Relaxed structures: NaBaVF6

Biaxial strain was applied to NaBaVF6 in the (0001) plane. Positive strain is tensile. The atoms and the rest of the lattice relaxed, so that the only stress is the imposed one.

NaBaVF6 (P312), spin-polarized, relaxed in PBEsol (GPAW):
{"group": "P312", "cell": {"a": 5.613, "c": 5.404}, "sites": [["Ba", "1d", "1/3", "2/3", 0.5], ["F", "6l", 0.3775, 0.0537, 0.793], ["Na", "1a", 0, 0, 0], ["V", "1e", "2/3", "1/3", 0]]}

NaBaVF6 (P312), spin-polarized, relaxed in r2SCAN (VASP):
{"group": "P312", "cell": {"a": 5.586, "c": 5.43}, "sites": [["Ba", "1d", "1/3", "2/3", 0.5], ["F", "6l", 0.3742, 0.0532, 0.7949], ["Na", "1a", 0, 0, 0], ["V", "1e", "2/3", "1/3", 0]]}

NaBaVF6 (P312), spin-polarized, relaxed in LDA (SIESTA):
{"group": "P312", "cell": {"a": 5.475, "c": 5.24}, "sites": [["Ba", "1d", "1/3", "2/3", 0.5], ["F", "6l", 0.3721, 0.0562, 0.7896], ["Na", "1a", 0, 0, 0], ["V", "1e", "2/3", "1/3", 0]]}

NaBaVF6 (P312), -1% biaxial strain in the (0001) plane, spin-polarized, relaxed in HSE06 (VASP):
{"group": "P312", "cell": {"a": 5.582, "c": 5.484}, "sites": [["Ba", "1d", "1/3", "2/3", 0.5], ["F", "6l", 0.3768, 0.0527, 0.7955], ["Na", "1a", 0, 0, 0], ["V", "1e", "2/3", "1/3", 0]]}

NaBaVF6 (P312), -1% biaxial strain in the (0001) plane, spin-polarized, relaxed in PBEsol (GPAW):
{"group": "P312", "cell": {"a": 5.557, "c": 5.471}, "sites": [["Ba", "1d", "1/3", "2/3", 0.5], ["F", "6l", 0.3764, 0.0527, 0.7936], ["Na", "1a", 0, 0, 0], ["V", "1e", "2/3", "1/3", 0]]}

NaBaVF6 (P312), -1% biaxial strain in the (0001) plane, spin-polarized, relaxed in r2SCAN (VASP):
{"group": "P312", "cell": {"a": 5.53, "c": 5.497}, "sites": [["Ba", "1d", "1/3", "2/3", 0.5], ["F", "6l", 0.3729, 0.052, 0.7956], ["Na", "1a", 0, 0, 0], ["V", "1e", "2/3", "1/3", 0]]}

NaBaVF6 (P312), -1% biaxial strain in the (0001) plane, spin-polarized, relaxed in LDA (SIESTA):
{"group": "P312", "cell": {"a": 5.421, "c": 5.317}, "sites": [["Ba", "1d", "1/3", "2/3", 0.5], ["F", "6l", 0.371, 0.0553, 0.7904], ["Na", "1a", 0, 0, 0], ["V", "1e", "2/3", "1/3", 0]]}

NaBaVF6 (P312), -0.5% biaxial strain in the (0001) plane, spin-polarized, relaxed in HSE06 (VASP):
{"group": "P312", "cell": {"a": 5.61, "c": 5.452}, "sites": [["Ba", "1d", "1/3", "2/3", 0.5], ["F", "6l", 0.3775, 0.0533, 0.7952], ["Na", "1a", 0, 0, 0], ["V", "1e", "2/3", "1/3", 0]]}

NaBaVF6 (P312), -0.5% biaxial strain in the (0001) plane, spin-polarized, relaxed in PBEsol (GPAW):
{"group": "P312", "cell": {"a": 5.585, "c": 5.437}, "sites": [["Ba", "1d", "1/3", "2/3", 0.5], ["F", "6l", 0.3769, 0.0532, 0.7933], ["Na", "1a", 0, 0, 0], ["V", "1e", "2/3", "1/3", 0]]}

NaBaVF6 (P312), -0.5% biaxial strain in the (0001) plane, spin-polarized, relaxed in r2SCAN (VASP):
{"group": "P312", "cell": {"a": 5.558, "c": 5.464}, "sites": [["Ba", "1d", "1/3", "2/3", 0.5], ["F", "6l", 0.3735, 0.0526, 0.7953], ["Na", "1a", 0, 0, 0], ["V", "1e", "2/3", "1/3", 0]]}

NaBaVF6 (P312), -0.5% biaxial strain in the (0001) plane, spin-polarized, relaxed in LDA (SIESTA):
{"group": "P312", "cell": {"a": 5.448, "c": 5.277}, "sites": [["Ba", "1d", "1/3", "2/3", 0.5], ["F", "6l", 0.3715, 0.0558, 0.79], ["Na", "1a", 0, 0, 0], ["V", "1e", "2/3", "1/3", 0]]}

NaBaVF6 (P312), +0.5% biaxial strain in the (0001) plane, spin-polarized, relaxed in HSE06 (VASP):
{"group": "P312", "cell": {"a": 5.667, "c": 5.386}, "sites": [["Ba", "1d", "1/3", "2/3", 0.5], ["F", "6l", 0.3787, 0.0544, 0.7945], ["Na", "1a", 0, 0, 0], ["V", "1e", "2/3", "1/3", 0]]}

NaBaVF6 (P312), +0.5% biaxial strain in the (0001) plane, spin-polarized, relaxed in PBEsol (GPAW):
{"group": "P312", "cell": {"a": 5.641, "c": 5.369}, "sites": [["Ba", "1d", "1/3", "2/3", 0.5], ["F", "6l", 0.3781, 0.0541, 0.7927], ["Na", "1a", 0, 0, 0], ["V", "1e", "2/3", "1/3", 0]]}

NaBaVF6 (P312), +0.5% biaxial strain in the (0001) plane, spin-polarized, relaxed in r2SCAN (VASP):
{"group": "P312", "cell": {"a": 5.614, "c": 5.394}, "sites": [["Ba", "1d", "1/3", "2/3", 0.5], ["F", "6l", 0.3748, 0.0537, 0.7945], ["Na", "1a", 0, 0, 0], ["V", "1e", "2/3", "1/3", 0]]}

NaBaVF6 (P312), +0.5% biaxial strain in the (0001) plane, spin-polarized, relaxed in LDA (SIESTA):
{"group": "P312", "cell": {"a": 5.503, "c": 5.197}, "sites": [["Ba", "1d", "1/3", "2/3", 0.5], ["F", "6l", 0.3726, 0.0569, 0.7889], ["Na", "1a", 0, 0, 0], ["V", "1e", "2/3", "1/3", 0]]}

NaBaVF6 (P312), +1% biaxial strain in the (0001) plane, spin-polarized, relaxed in HSE06 (VASP):
{"group": "P312", "cell": {"a": 5.695, "c": 5.354}, "sites": [["Ba", "1d", "1/3", "2/3", 0.5], ["F", "6l", 0.3794, 0.0548, 0.7943], ["Na", "1a", 0, 0, 0], ["V", "1e", "2/3", "1/3", 0]]}

NaBaVF6 (P312), +1% biaxial strain in the (0001) plane, spin-polarized, relaxed in PBEsol (GPAW):
{"group": "P312", "cell": {"a": 5.669, "c": 5.335}, "sites": [["Ba", "1d", "1/3", "2/3", 0.5], ["F", "6l", 0.3788, 0.0546, 0.7923], ["Na", "1a", 0, 0, 0], ["V", "1e", "2/3", "1/3", 0]]}

NaBaVF6 (P312), +1% biaxial strain in the (0001) plane, spin-polarized, relaxed in r2SCAN (VASP):
{"group": "P312", "cell": {"a": 5.642, "c": 5.356}, "sites": [["Ba", "1d", "1/3", "2/3", 0.5], ["F", "6l", 0.3754, 0.0542, 0.7941], ["Na", "1a", 0, 0, 0], ["V", "1e", "2/3", "1/3", 0]]}

NaBaVF6 (P312), +1% biaxial strain in the (0001) plane, spin-polarized, relaxed in LDA (SIESTA):
{"group": "P312", "cell": {"a": 5.531, "c": 5.159}, "sites": [["Ba", "1d", "1/3", "2/3", 0.5], ["F", "6l", 0.3732, 0.0573, 0.7885], ["Na", "1a", 0, 0, 0], ["V", "1e", "2/3", "1/3", 0]]}

NaBaVF6 (P312), +1% biaxial strain in the (0001) plane, other dimensions held, spin-polarized, relaxed in HSE06 (VASP):
{"group": "P312", "cell": {"a": 5.695, "c": 5.419}, "sites": [["Ba", "1d", "1/3", "2/3", 0.5], ["F", "6l", 0.38, 0.0545, 0.7956], ["Na", "1a", 0, 0, 0], ["V", "1e", "2/3", "1/3", 0]]}

NaBaVF6 (P312), +1% biaxial strain in the (0001) plane, other dimensions held, spin-polarized, relaxed in PBEsol (GPAW):
{"group": "P312", "cell": {"a": 5.669, "c": 5.404}, "sites": [["Ba", "1d", "1/3", "2/3", 0.5], ["F", "6l", 0.3796, 0.0542, 0.7938], ["Na", "1a", 0, 0, 0], ["V", "1e", "2/3", "1/3", 0]]}

NaBaVF6 (P312), +1% biaxial strain in the (0001) plane, other dimensions held, spin-polarized, relaxed in r2SCAN (VASP):
{"group": "P312", "cell": {"a": 5.642, "c": 5.43}, "sites": [["Ba", "1d", "1/3", "2/3", 0.5], ["F", "6l", 0.3761, 0.0537, 0.7958], ["Na", "1a", 0, 0, 0], ["V", "1e", "2/3", "1/3", 0]]}

NaBaVF6 (P312), +1% biaxial strain in the (0001) plane, other dimensions held, spin-polarized, relaxed in LDA (SIESTA):
{"group": "P312", "cell": {"a": 5.531, "c": 5.239}, "sites": [["Ba", "1d", "1/3", "2/3", 0.5], ["F", "6l", 0.3742, 0.0559, 0.791], ["Na", "1a", 0, 0, 0], ["V", "1e", "2/3", "1/3", 0]]}
